Relaxed structures: W2GeSi3

One point defect at a time was put into W2GeSi3: W vacancy (next to 1 Ge and 9 Si); Si-on-W antisite (next to 2 Ge and 8 Si). The perfect cell has 24 atoms. Its lattice was held, and the atoms relaxed.

W2GeSi3 (Pm), relaxed in PBEsol (VASP):
{"group": "Pm", "cell": {"a": 4.565, "b": 4.57, "c": 7.915, "beta": 90.04}, "sites": [["Ge", "1a", 0.0027, 0, 0.6665], ["Ge", "1b", 0.2491, 0.5, 0.4159], ["Si", "1a", 0.4979, 0, 0.8369], ["Si", "1a", 0.5013, 0, 0.168], ["Si", "1a", 0.994, 0, 0.3275], ["Si", "1b", 0.2498, 0.5, 0.0796], ["Si", "1b", 0.7421, 0.5, 0.5849], ["Si", "1b", 0.7541, 0.5, 0.9188], ["W", "1a", 0.0005, 0, 0.0025], ["W", "1a", 0.5043, 0, 0.4983], ["W", "1b", 0.2557, 0.5, 0.7541], ["W", "1b", 0.7486, 0.5, 0.2471]]}

A neutral W vacancy (next to 1 Ge and 9 Si) in W2GeSi3 (Pm), 24-atom cell, relaxed in PBEsol (VASP):
23
Lattice="-4.5647 4.5705 -0.0167 -4.5647 -4.5705 -0.0167 4.5301 0 7.9321" pbc="T T T"
Si -3.476 -2.335 0.616
Si -3.476 2.335 0.616
Si -6.828 0 1.25
Si -2.252 0 1.252
W -1.183 -2.289 1.943
W -1.183 2.289 1.943
Ge -0.026 0 2.514
Ge -4.577 0 2.63
Si -3.417 -2.27 3.272
Si -3.417 2.27 3.272
W -2.318 0 3.962
W 2.236 0 3.977
Ge -1.147 -2.27 4.615
Ge -1.147 2.27 4.615
Si -0.016 0 5.315
Si -4.543 0 5.429
W 1.127 -2.286 5.971
W 1.127 2.286 5.971
Si -2.343 0 6.612
Si 2.231 0 6.601
Si -1.132 -2.355 7.3
Si -1.132 2.355 7.3
W -0.035 0 7.897

A neutral Si-on-W antisite (next to 2 Ge and 8 Si) in W2GeSi3 (Pm), 24-atom cell, relaxed in PBEsol (VASP):
24
Lattice="-4.5647 4.5705 -0.0167 -4.5647 -4.5705 -0.0167 4.5301 0 7.9321" pbc="T T T"
Si -3.47 -2.285 0.639
Si -3.455 2.285 0.799
Si -6.845 0.011 1.227
Si -2.281 -0.011 1.243
W -5.745 2.285 1.901
W -1.179 2.285 1.926
Ge -4.562 0.004 2.588
Ge 0.003 -0.004 2.605
Si -3.383 -2.285 3.285
Si -3.423 2.285 3.328
W -6.846 -0.01 3.897
W -2.282 0.01 3.913
Ge -1.199 -2.285 4.619
Ge -1.086 2.285 4.615
Si -4.51 0.004 5.246
Si 0.054 -0.004 5.263
W 1.111 -2.285 5.958
Si 0.98 2.285 6.371
Si -2.288 0.03 6.51
Si 2.277 -0.03 6.527
Si -1.176 -2.285 7.263
Si -1.298 2.285 7.322
W -4.593 -0.04 7.819
W -0.029 0.04 7.836
